Relaxed structures: Zr3N

In Zr3N, every N atom was replaced by C or O. Each began in the structure of Zr3N, and the atoms and the lattice relaxed within its symmetry.

Zr3N (R-3c), relaxed in AM05 (VASP):
{"group": "R-3c", "cell": {"a": 5.609, "c": 15.557}, "sites": [["N", "6b", 0, 0, 0], ["Zr", "18e", 0, 0.3474, 0.25]]}

Zr3N (R-3c), relaxed in SG4 (VASP):
{"group": "R-3c", "cell": {"a": 5.613, "c": 15.575}, "sites": [["N", "6b", 0, 0, 0], ["Zr", "18e", 0, 0.3477, 0.75]]}

Zr3N (R-3c), relaxed in rSCAN (VASP):
{"group": "R-3c", "cell": {"a": 5.666, "c": 15.706}, "sites": [["N", "6b", 0, 0, 0], ["Zr", "18e", 0, 0.3491, 0.75]]}

Zr3C (R-3c), relaxed in r2SCAN (our DFT code):
{"group": "R-3c", "cell": {"a": 5.744, "c": 16.017}, "sites": [["C", "6b", 0, 0, 0], ["Zr", "18e", 0, 0.3451, 0.25]]}

Zr3C (R-3c), relaxed in AM05 (VASP):
{"group": "R-3c", "cell": {"a": 5.671, "c": 15.859}, "sites": [["C", "6b", 0, 0, 0], ["Zr", "18e", 0, 0.3431, 0.75]]}

Zr3C (R-3c), relaxed in SG4 (VASP):
{"group": "R-3c", "cell": {"a": 5.676, "c": 15.875}, "sites": [["C", "6b", 0, 0, 0], ["Zr", "18e", 0, 0.3435, 0.75]]}

Zr3C (R-3c), relaxed in rSCAN (VASP):
{"group": "R-3c", "cell": {"a": 5.737, "c": 15.993}, "sites": [["C", "6b", 0, 0, 0], ["Zr", "18e", 0, 0.3453, 0.75]]}

Zr3O (R-3c), relaxed in SG4 (VASP):
{"group": "R-3c", "cell": {"a": 5.597, "c": 15.472}, "sites": [["O", "6b", 0, 0, 0], ["Zr", "18e", 0, 0.3411, 0.75]]}

Zr3O (R-3c), relaxed in rSCAN (VASP):
{"group": "R-3c", "cell": {"a": 5.652, "c": 15.563}, "sites": [["O", "6b", 0, 0, 0], ["Zr", "18e", 0, 0.3421, 0.75]]}

Zr3O (R-3c), held on the lattice of Zr3N, relaxed in r2SCAN (our DFT code):
{"group": "R-3c", "cell": {"a": 5.671, "c": 15.73}, "sites": [["O", "6b", 0, 0, 0], ["Zr", "18e", 0, 0.3427, 0.75]]}

Zr3O (R-3c), held on the lattice of Zr3N, relaxed in PBEsol (our DFT code):
{"group": "R-3c", "cell": {"a": 5.611, "c": 15.549}, "sites": [["O", "6b", 0, 0, 0], ["Zr", "18e", 0, 0.3419, 0.25]]}

Zr3O (R-3c), held on the lattice of Zr3N, relaxed in SG4 (VASP):
{"group": "R-3c", "cell": {"a": 5.613, "c": 15.575}, "sites": [["O", "6b", 0, 0, 0], ["Zr", "18e", 0, 0.3418, 0.25]]}

Zr3O (R-3c), held on the lattice of Zr3N, relaxed in rSCAN (VASP):
{"group": "R-3c", "cell": {"a": 5.666, "c": 15.706}, "sites": [["O", "6b", 0, 0, 0], ["Zr", "18e", 0, 0.3429, 0.25]]}
